Relaxed structures: Sr2MgAg

In Sr2MgAg, one Sr atom in 16 was replaced by Ba or La. All runs used one cell of 32 atoms, in which the atoms and the lattice relaxed.

Sr2MgAg (Fm-3m), relaxed in rMS-RPBEl (VASP):
{"group": "Fm-3m", "cell": {"a": 8.217}, "sites": [["Ag", "4b", 0, 0, 0.5], ["Mg", "4a", 0, 0, 0], ["Sr", "8c", 0.25, 0.25, 0.25]]}

Ba substituting for Sr in Sr2MgAg (Fm-3m), 1 in 16, relaxed in r2SCAN (our DFT code):
{"group": "F-43m", "cell": {"a": 16.227}, "sites": [["Ag", "16e", 0.126, 0.126, 0.374], ["Ag", "16e", 0.128, 0.128, 0.872], ["Ba", "4a", 0, 0, 0], ["Mg", "16e", 0.1255, 0.1255, 0.6255], ["Mg", "16e", 0.127, 0.127, 0.127], ["Sr", "4b", 0, 0, 0.5], ["Sr", "4c", 0.25, 0.25, 0.25], ["Sr", "4d", 0.25, 0.25, 0.75], ["Sr", "24f", 0, 0, 0.2505], ["Sr", "24g", 0.0002, 0.25, 0.75]]}

Ba substituting for Sr in Sr2MgAg (Fm-3m), 1 in 16, relaxed in PBEsol (our DFT code):
{"group": "F-43m", "cell": {"a": 15.946}, "sites": [["Ag", "16e", 0.1257, 0.1257, 0.3743], ["Ag", "16e", 0.1275, 0.1275, 0.8725], ["Ba", "4a", 0, 0, 0], ["Mg", "16e", 0.1254, 0.1254, 0.6254], ["Mg", "16e", 0.1267, 0.1267, 0.1267], ["Sr", "4b", 0, 0, 0.5], ["Sr", "4c", 0.25, 0.25, 0.25], ["Sr", "4d", 0.25, 0.25, 0.75], ["Sr", "24f", 0, 0, 0.2503], ["Sr", "24g", 0.0002, 0.25, 0.75]]}

Ba substituting for Sr in Sr2MgAg (Fm-3m), 1 in 16, relaxed in rMS-RPBEl (VASP):
{"group": "F-43m", "cell": {"a": 16.476}, "sites": [["Ag", "16e", 0.1259, 0.1259, 0.3741], ["Ag", "16e", 0.1278, 0.1278, 0.8722], ["Ba", "4a", 0, 0, 0], ["Mg", "16e", 0.1256, 0.1256, 0.6256], ["Mg", "16e", 0.1267, 0.1267, 0.1267], ["Sr", "4b", 0, 0, 0.5], ["Sr", "4c", 0.25, 0.25, 0.25], ["Sr", "4d", 0.25, 0.25, 0.75], ["Sr", "24f", 0, 0, 0.2504], ["Sr", "24g", 0.0002, 0.25, 0.75]]}

La substituting for Sr in Sr2MgAg (Fm-3m), 1 in 16, relaxed in r2SCAN (our DFT code):
{"group": "F-43m", "cell": {"a": 16.139}, "sites": [["Ag", "16e", 0.1186, 0.1186, 0.8814], ["Ag", "16e", 0.1245, 0.1245, 0.3755], ["La", "4a", 0, 0, 0], ["Mg", "16e", 0.1222, 0.1222, 0.1222], ["Mg", "16e", 0.1246, 0.1246, 0.6246], ["Sr", "4b", 0, 0, 0.5], ["Sr", "4c", 0.25, 0.25, 0.25], ["Sr", "4d", 0.25, 0.25, 0.75], ["Sr", "24f", 0, 0, 0.2491], ["Sr", "24g", 0.0005, 0.25, 0.25]]}

La substituting for Sr in Sr2MgAg (Fm-3m), 1 in 16, relaxed in PBEsol (our DFT code):
{"group": "F-43m", "cell": {"a": 15.867}, "sites": [["Ag", "16e", 0.1186, 0.1186, 0.8814], ["Ag", "16e", 0.1243, 0.1243, 0.3757], ["La", "4a", 0, 0, 0], ["Mg", "16e", 0.1221, 0.1221, 0.1221], ["Mg", "16e", 0.1244, 0.1244, 0.6244], ["Sr", "4b", 0, 0, 0.5], ["Sr", "4c", 0.25, 0.25, 0.25], ["Sr", "4d", 0.25, 0.25, 0.75], ["Sr", "24f", 0, 0, 0.2494], ["Sr", "24g", 0.0004, 0.25, 0.25]]}

La substituting for Sr in Sr2MgAg (Fm-3m), 1 in 16, relaxed in rMS-RPBEl (VASP):
{"group": "F-43m", "cell": {"a": 16.382}, "sites": [["Ag", "16e", 0.1164, 0.1164, 0.8836], ["Ag", "16e", 0.1244, 0.1244, 0.3756], ["La", "4a", 0, 0, 0], ["Mg", "16e", 0.1211, 0.1211, 0.1211], ["Mg", "16e", 0.1245, 0.1245, 0.6245], ["Sr", "4b", 0, 0, 0.5], ["Sr", "4c", 0.25, 0.25, 0.25], ["Sr", "4d", 0.25, 0.25, 0.75], ["Sr", "24f", 0, 0, 0.2489], ["Sr", "24g", 0.0008, 0.25, 0.25]]}
